Relaxed structures: AuPO4

In AuPO4, one Au atom in 6 was replaced by Ge, Sn or Pt. All runs used one cell of 36 atoms, in which the atoms and the lattice relaxed.

AuPO4 (C2/c), relaxed in HSE06:
{"group": "C2/c", "cell": {"a": 7.674, "b": 6.029, "c": 7.703, "beta": 98.37}, "sites": [["Au", "4c", 0.25, 0.25, 0], ["O", "8f", 0.0245, 0.2154, 0.0905], ["O", "8f", 0.1696, 0.0675, 0.792], ["P", "4e", 0, 0.0704, 0.25]]}

Ge substituting for Au in AuPO4 (C2/c), 1 in 6, spin-polarized, relaxed in HSE06:
{"group": "P-1", "cell": {"a": 7.701, "b": 7.775, "c": 9.506, "alpha": 67.96, "beta": 87.35, "gamma": 82.05}, "sites": [["Au", "1f", 0.5, 0, 0.5], ["Au", "2i", 0.0017, 0.8125, 0.8422], ["Au", "2i", 0.4996, 0.3213, 0.8229], ["Ge", "1g", 0, 0.5, 0.5], ["O", "2i", 0.0749, 0.6921, 0.5283], ["O", "2i", 0.0902, 0.0335, 0.8534], ["O", "2i", 0.0926, 0.4053, 0.1698], ["O", "2i", 0.1843, 0.4932, 0.381], ["O", "2i", 0.2057, 0.1571, 0.0358], ["O", "2i", 0.2094, 0.7844, 0.7204], ["O", "2i", 0.2776, 0.1638, 0.3778], ["O", "2i", 0.2873, 0.4594, 0.7015], ["O", "2i", 0.2895, 0.8145, 0.0558], ["O", "2i", 0.3937, 0.7538, 0.508], ["O", "2i", 0.4076, 0.087, 0.8504], ["O", "2i", 0.4084, 0.4459, 0.1998], ["P", "2i", 0.2435, 0.3691, 0.2836], ["P", "2i", 0.2485, 0.0218, 0.9517], ["P", "2i", 0.2502, 0.6751, 0.615]]}

Ge substituting for Au in AuPO4 (C2/c), 1 in 6, spin-polarized, relaxed in PBEsol:
{"group": "P-1", "cell": {"a": 7.548, "b": 7.767, "c": 9.504, "alpha": 67.88, "beta": 88.07, "gamma": 81.31}, "sites": [["Au", "1f", 0.5, 0, 0.5], ["Au", "2i", 0.0001, 0.1899, 0.1565], ["Au", "2i", 0.4952, 0.3213, 0.8185], ["Ge", "1g", 0, 0.5, 0.5], ["O", "2i", 0.0616, 0.7083, 0.5171], ["O", "2i", 0.0801, 0.0386, 0.8508], ["O", "2i", 0.0876, 0.4155, 0.1641], ["O", "2i", 0.1874, 0.5002, 0.3771], ["O", "2i", 0.2089, 0.1658, 0.0286], ["O", "2i", 0.2092, 0.791, 0.715], ["O", "2i", 0.2766, 0.462, 0.689], ["O", "2i", 0.2775, 0.1633, 0.3714], ["O", "2i", 0.2879, 0.8129, 0.054], ["O", "2i", 0.3938, 0.7576, 0.502], ["O", "2i", 0.4093, 0.0829, 0.8453], ["O", "2i", 0.4174, 0.4434, 0.2004], ["P", "2i", 0.2437, 0.6831, 0.6069], ["P", "2i", 0.2448, 0.3736, 0.2801], ["P", "2i", 0.2469, 0.0236, 0.9485]]}

Ge substituting for Au in AuPO4 (C2/c), 1 in 6, spin-polarized, relaxed in r2SCAN:
{"group": "P-1", "cell": {"a": 7.661, "b": 7.795, "c": 9.259, "alpha": 66.84, "beta": 87.15, "gamma": 82.08}, "sites": [["Au", "1f", 0.5, 0, 0.5], ["Au", "2i", 0.0016, 0.8132, 0.8419], ["Au", "2i", 0.4987, 0.3223, 0.821], ["Ge", "1g", 0, 0.5, 0.5], ["O", "2i", 0.0701, 0.7009, 0.5196], ["O", "2i", 0.0873, 0.0412, 0.8462], ["O", "2i", 0.0914, 0.4115, 0.1623], ["O", "2i", 0.1882, 0.4934, 0.3792], ["O", "2i", 0.2108, 0.1585, 0.033], ["O", "2i", 0.2135, 0.7886, 0.7153], ["O", "2i", 0.2738, 0.1611, 0.3774], ["O", "2i", 0.2788, 0.4603, 0.6992], ["O", "2i", 0.284, 0.8125, 0.0564], ["O", "2i", 0.3966, 0.753, 0.4979], ["O", "2i", 0.4115, 0.0845, 0.8438], ["O", "2i", 0.4139, 0.4425, 0.1951], ["P", "2i", 0.2444, 0.3695, 0.2798], ["P", "2i", 0.2484, 0.6787, 0.6079], ["P", "2i", 0.2486, 0.0228, 0.9477]]}

Sn substituting for Au in AuPO4 (C2/c), 1 in 6, spin-polarized, relaxed in HSE06 (doubtful: the cells may differ in a second way, such as a distortion that only some of them made, so their differences needn't come from the stated change):
36
Lattice="-1.0024 0.1144 7.5838 7.7501 -0.079 -0.0052 -3.9611 9.0525 0.1297" pbc="T T T"
Au -1.952 4.483 0.145
Sn 1.785 1.375 0.206
O -0.213 1.716 0.518
O 0.097 7.205 0.724
O 3.94 4.355 0.808
O 2.245 2.707 1.61
O 2.294 8.64 1.572
O 1.063 0.109 1.725
P -0.403 0.704 1.68
O -1.51 5.575 1.723
P 3.536 3.465 1.992
P -0.239 6.406 2.006
O 4.725 2.525 2.247
O 1.006 5.549 2.329
O -0.72 1.4 3.012
O -0.542 7.367 3.144
O 3.223 4.281 3.253
Au 5.23 1.479 3.828
Au 1.389 4.491 3.945
Au -2.404 7.651 3.852
O 3.456 7.868 4.512
O 3.439 1.659 4.648
O -0.441 4.703 4.617
O 5.721 0.396 5.379
O 1.794 3.367 5.531
O -1.992 6.449 5.592
P 3.052 8.636 5.745
P 3.073 2.558 5.85
P -0.78 5.584 5.85
O 0.438 0.58 6.061
O 0.55 6.328 6.146
O 4.313 3.395 6.166
O 2.747 7.734 6.96
O 2.653 1.699 7.074
O -1.107 4.655 7.054
Au 0.919 7.532 7.641

Sn substituting for Au in AuPO4 (C2/c), 1 in 6, spin-polarized, relaxed in PBEsol (doubtful: the cells may differ in a second way, such as a distortion that only some of them made, so their differences needn't come from the stated change):
36
Lattice="-1.0162 0.1267 7.517 7.7512 -0.0522 -0.0196 -3.9327 8.9022 0.1553" pbc="T T T"
Sn 1.826 1.326 0.195
Au -1.949 4.432 0.15
O -0.195 1.661 0.497
O 0.08 7.157 0.691
O 3.912 4.343 0.753
O 2.235 2.68 1.62
O 2.31 8.492 1.639
P -0.386 0.675 1.695
O -1.55 5.552 1.738
O 1.091 0.06 1.761
P 3.543 3.452 1.966
P -0.243 6.359 1.995
O 4.776 2.538 2.189
O 1.021 5.496 2.282
O -0.677 1.402 3.033
O 3.245 4.267 3.248
O -0.518 7.328 3.153
Au 5.242 1.483 3.788
Au -2.415 7.559 3.807
Au 1.383 4.437 3.916
O 3.427 7.7 4.455
O 3.417 1.637 4.558
O -0.474 4.632 4.55
O 5.702 0.407 5.366
O 1.762 3.308 5.523
O -2.036 6.37 5.56
P 3.078 8.486 5.712
P 3.085 2.523 5.794
P -0.791 5.521 5.801
O 0.487 0.535 5.961
O 4.344 3.37 6.068
O 0.561 6.268 6.057
O 2.717 1.651 7.041
O -1.088 4.6 7.036
O 2.795 7.603 6.964
Au 0.927 7.443 7.594

Sn substituting for Au in AuPO4 (C2/c), 1 in 6, spin-polarized, relaxed in r2SCAN (doubtful: the cells may differ in a second way, such as a distortion that only some of them made, so their differences needn't come from the stated change):
36
Lattice="-0.9882 0.0905 7.5959 7.7739 -0.0286 0.012 -3.9185 8.6266 0.106" pbc="T T T"
Au -1.935 4.294 0.126
Sn 1.838 1.277 0.197
O -0.171 1.639 0.528
O 0.092 6.985 0.698
O 3.953 4.254 0.788
O 2.287 2.591 1.629
O 2.368 8.239 1.648
P -0.365 0.66 1.718
O -1.508 5.37 1.743
O 1.093 0.027 1.752
P 3.583 3.36 1.987
P -0.212 6.183 1.995
O 4.792 2.429 2.208
O 1.036 5.307 2.267
O -0.641 1.375 3.055
O -0.474 7.135 3.155
O 3.287 4.16 3.267
Au 5.285 1.437 3.849
Au -2.393 7.316 3.817
Au 1.416 4.298 3.938
O 3.451 7.429 4.508
O 3.448 1.545 4.62
O -0.452 4.45 4.578
O 5.765 0.434 5.475
O 1.816 3.221 5.582
O -1.996 6.176 5.607
P -0.764 5.323 5.831
P 3.122 8.202 5.765
P 3.118 2.421 5.855
O 0.495 0.483 6.046
O 4.37 3.261 6.132
O 0.573 6.078 6.081
O 2.834 7.318 7.004
O 2.742 1.557 7.094
O -1.047 4.407 7.06
Au 0.968 7.198 7.654

Pt substituting for Au in AuPO4 (C2/c), 1 in 6, spin-polarized, relaxed in HSE06:
{"group": "P-1", "cell": {"a": 7.694, "b": 7.74, "c": 9.786, "alpha": 87.48, "beta": 66.9, "gamma": 81.7}, "sites": [["Au", "1c", 0, 0.5, 0], ["Au", "2i", 0.1665, 0.0025, 0.6673], ["Au", "2i", 0.3337, 0.4983, 0.3335], ["O", "2i", 0.0165, 0.2933, 0.1214], ["O", "2i", 0.0242, 0.2123, 0.7872], ["O", "2i", 0.0689, 0.0912, 0.3086], ["O", "2i", 0.1203, 0.4063, 0.3113], ["O", "2i", 0.2156, 0.5845, 0.0241], ["O", "2i", 0.2657, 0.9016, 0.0229], ["O", "2i", 0.3084, 0.793, 0.5458], ["O", "2i", 0.313, 0.7047, 0.2139], ["O", "2i", 0.3542, 0.2916, 0.4538], ["O", "2i", 0.3547, 0.2048, 0.1135], ["O", "2i", 0.4023, 0.0937, 0.6435], ["O", "2i", 0.4528, 0.4111, 0.6436], ["P", "2i", 0.1389, 0.2496, 0.2132], ["P", "2i", 0.192, 0.7465, 0.1199], ["P", "2i", 0.4763, 0.2508, 0.5466], ["Pt", "1d", 0.5, 0, 0]]}

Pt substituting for Au in AuPO4 (C2/c), 1 in 6, spin-polarized, relaxed in PBEsol:
{"group": "P-1", "cell": {"a": 7.676, "b": 7.682, "c": 9.745, "alpha": 66.87, "beta": 86.15, "gamma": 81.69}, "sites": [["Au", "1f", 0.5, 0, 0.5], ["Au", "2i", 0.0012, 0.8328, 0.833], ["Au", "2i", 0.4984, 0.6677, 0.1666], ["O", "2i", 0.0869, 0.3837, 0.1909], ["O", "2i", 0.0883, 0.0505, 0.8551], ["O", "2i", 0.0937, 0.7143, 0.5187], ["O", "2i", 0.2112, 0.1514, 0.0435], ["O", "2i", 0.2134, 0.8156, 0.71], ["O", "2i", 0.2135, 0.4642, 0.3907], ["O", "2i", 0.2871, 0.8055, 0.0455], ["O", "2i", 0.2911, 0.47, 0.7121], ["O", "2i", 0.2917, 0.1341, 0.3741], ["O", "2i", 0.4122, 0.428, 0.1866], ["O", "2i", 0.4151, 0.0921, 0.8546], ["O", "2i", 0.4175, 0.7579, 0.5211], ["P", "2i", 0.2504, 0.0234, 0.9523], ["P", "2i", 0.2513, 0.353, 0.2862], ["P", "2i", 0.253, 0.6876, 0.6188], ["Pt", "1g", 0, 0.5, 0.5]]}

Pt substituting for Au in AuPO4 (C2/c), 1 in 6, spin-polarized, relaxed in r2SCAN:
{"group": "P-1", "cell": {"a": 7.764, "b": 7.776, "c": 9.361, "alpha": 87.7, "beta": 65.52, "gamma": 82.59}, "sites": [["Au", "1c", 0, 0.5, 0], ["Au", "2i", 0.1661, 0.002, 0.667], ["Au", "2i", 0.3345, 0.4984, 0.3331], ["O", "2i", 0.0183, 0.287, 0.1196], ["O", "2i", 0.0234, 0.2179, 0.785], ["O", "2i", 0.069, 0.09, 0.3167], ["O", "2i", 0.1128, 0.4092, 0.3193], ["O", "2i", 0.2232, 0.5835, 0.0155], ["O", "2i", 0.2676, 0.9037, 0.0143], ["O", "2i", 0.3083, 0.7864, 0.5473], ["O", "2i", 0.3125, 0.7112, 0.2153], ["O", "2i", 0.355, 0.2118, 0.1098], ["O", "2i", 0.3565, 0.2848, 0.451], ["O", "2i", 0.4014, 0.0918, 0.6513], ["O", "2i", 0.4444, 0.4131, 0.6517], ["P", "2i", 0.1379, 0.25, 0.2164], ["P", "2i", 0.1943, 0.7467, 0.1166], ["P", "2i", 0.4744, 0.2508, 0.5497], ["Pt", "1d", 0.5, 0, 0]]}
